Relaxed structures: RbTaCl6

In RbTaCl6, every Cl atom was replaced by Br or I. Each began in the structure of RbTaCl6, and the atoms and the lattice relaxed within its symmetry.

RbTaCl6 (R-3m), relaxed in HSE06 (VASP) (doubtful: two programs disagree under PBEsol):
{"group": "R-3m", "cell": {"a": 10.003, "c": 8.721}, "sites": [["Cl", "18h", 0.1104, 0.2208, 0.6568], ["Rb", "3a", 0, 0, 0], ["Ta", "3b", 0, 0, 0.5]]}

RbTaCl6 (R-3m), relaxed in PBEsol (ABINIT) (doubtful: two programs disagree under PBEsol):
{"group": "R-3m", "cell": {"a": 9.713, "c": 8.623}, "sites": [["Cl", "18h", 0.1059, 0.553, 0.3252], ["Rb", "3a", 0, 0, 0], ["Ta", "3b", 0, 0, 0.5]]}

RbTaCl6 (R-3m), relaxed in r2SCAN (VASP) (doubtful: two programs disagree under PBEsol):
{"group": "R-3m", "cell": {"a": 9.645, "c": 8.681}, "sites": [["Cl", "18h", 0.1037, 0.5518, 0.3246], ["Rb", "3a", 0, 0, 0], ["Ta", "3b", 0, 0, 0.5]]}

RbTaBr6 (R-3m), relaxed in PBEsol (ABINIT):
{"group": "R-3m", "cell": {"a": 10.227, "c": 8.946}, "sites": [["Br", "18h", 0.1024, 0.5512, 0.3291], ["Rb", "3a", 0, 0, 0], ["Ta", "3b", 0, 0, 0.5]]}

RbTaBr6 (R-3m), relaxed in r2SCAN (VASP):
{"group": "R-3m", "cell": {"a": 10.326, "c": 9.077}, "sites": [["Br", "18h", 0.1037, 0.5518, 0.3276], ["Rb", "3a", 0, 0, 0], ["Ta", "3b", 0, 0, 0.5]]}

RbTaI6 (R-3m), relaxed in PBEsol (ABINIT) (doubtful: it relaxed to a cell whose proportions differ from the given one's by over 8%):
{"group": "R-3m", "cell": {"a": 10.97, "c": 9.608}, "sites": [["I", "18h", 0.0979, 0.5489, 0.3311], ["Rb", "3a", 0, 0, 0], ["Ta", "3b", 0, 0, 0.5]]}

RbTaI6 (R-3m), relaxed in r2SCAN (VASP) (doubtful: it relaxed to a cell whose proportions differ from the given one's by over 8%):
{"group": "R-3m", "cell": {"a": 11.298, "c": 9.736}, "sites": [["I", "18h", 0.1034, 0.5517, 0.3301], ["Rb", "3a", 0, 0, 0], ["Ta", "3b", 0, 0, 0.5]]}

RbTaBr6 (R-3m), held on the lattice of RbTaCl6, relaxed in HSE06 (VASP) (doubtful: two programs disagree under PBEsol):
{"group": "R-3m", "cell": {"a": 10.0, "c": 8.721}, "sites": [["Br", "18h", 0.0978, 0.5489, 0.3312], ["Rb", "3a", 0, 0, 0], ["Ta", "3b", 0, 0, 0.5]]}

RbTaBr6 (R-3m), held on the lattice of RbTaCl6, relaxed in PBEsol (ABINIT) (doubtful: two programs disagree under PBEsol):
{"group": "R-3m", "cell": {"a": 9.716, "c": 8.615}, "sites": [["Br", "18h", 0.091, 0.5455, 0.3324], ["Rb", "3a", 0, 0, 0], ["Ta", "3b", 0, 0, 0.5]]}

RbTaBr6 (R-3m), held on the lattice of RbTaCl6, relaxed in r2SCAN (VASP) (doubtful: two programs disagree under PBEsol):
{"group": "R-3m", "cell": {"a": 9.644, "c": 8.681}, "sites": [["Br", "18h", 0.0896, 0.5448, 0.3317], ["Rb", "3a", 0, 0, 0], ["Ta", "3b", 0, 0, 0.5]]}
